Co2SSe (P21/m)

Co2SSe was modelled from Fe2SSe (R-3m; itself made from MnS by substitution) by replacing Fe by Co.

Method
The geometry is from PBE (VASP, 500 eV cutoff) under symmetry constraints.

Computing times, on virtual CPUs of a shared server
Method | k-points | One run
PBE (VASP) | 11×6×6 | 2.1 min on 4 CPUs
One run is the wall time to compute the 8-atom cell from scratch, at fixed geometry with those k-points, plus any analysis of its bands, orbitals and charges, which differs between methods.

The cell's proportions changed by 41% as it relaxed. The density of states is a broadened average over interpolated bands, and can be 20% or more from the value at the Fermi level itself. The properties listed below are for a state with no moment on Co. The formation energy's elemental references include the S8 molecule.

Properties
Property | PBE
Formation energy (eV/atom) | −0.247
Volume per atom (Å³) | 16.49
Density of states within 0.4 eV of E_F (states/eV per atom) | 0.90

It has no band gap in PBE, and the states at the Fermi level are mainly Co d. Local-orbital LDA in the program SIESTA has no result, as its relaxation didn't settle in 14 steps. The machine-learned potential MACE-MPA-0 has no result, as it relaxes the parent to another structure.

Structure
{"space_group": "P21/m (No. 11)", "abc_angstrom": [5.745, 3.307, 7.076], "angles": [90, 101.15, 90], "sites": [["S", "2e", 0.7298, 0.25, 0.3917], ["Co", "2e", 0.1093, 0.25, 0.4147], ["Co", "2e", 0.559, 0.25, 0.6509], ["Se", "2e", 0.2456, 0.25, 0.1354]]}